Crystal record: Hf2ZrNbO8 (C222)

Hf2ZrNbO8 was modelled from HfZrO4 (I-4m2; itself made from ZrO2 by substitution) by replacing 50% of the Zr by Ti in an ordered pattern, then replacing Ti by Nb.

PBE: plane-wave DFT (VASP), gave the structure
MACE-MPA-0: machine-learned potential, relaxed for itself

Computing times, on virtual CPUs of a shared server
Method | k-points | One run
PBE (VASP) | 6×5×6 | 2.3 min on 4 CPUs
r2SCAN (VASP) | 6×5×6 | 7.5 min on 4 CPUs
MACE-MPA-0 | n/a | under 1 s on 1 CPU
One run is the wall time to compute the 12-atom cell from scratch, at fixed geometry with those k-points, plus any analysis of its bands, orbitals and charges, which differs between methods.

Formation energy (eV/atom): PBE gives −3.236, MACE-MPA-0 gives −3.371
Volume per atom (Å³): PBE gives 14.06, MACE-MPA-0 gives 14.20
Bulk modulus (GPa): MACE-MPA-0 gives 148

It has no band gap in PBE, and the states at the Fermi level are mainly Nb d.

At 0 K, MACE-MPA-0 finds no imaginary vibration at the zone centre.

The crystal is orthorhombic (C222). Its primitive cell in extended XYZ format, in Å:
12
Lattice="4.0155 4.0155 0 4.0144 -4.0144 0 -2.0078 -2.0078 -5.2346" pbc="T T T"
O 3.98 0.007 -2.132
O 0.035 -0.007 -2.132
O 2.015 1.973 -3.103
O 2 -1.972 -3.103
O 2.007 0 -0.518
O 6.022 0.001 -0.472
O 2.007 0 -4.717
O 2.007 -4.015 -4.763
Nb 2.007 0 -2.617
Zr 2.007 -4.015 -2.617
Hf 0.001 -0.001 0
Hf 4.014 0.001 0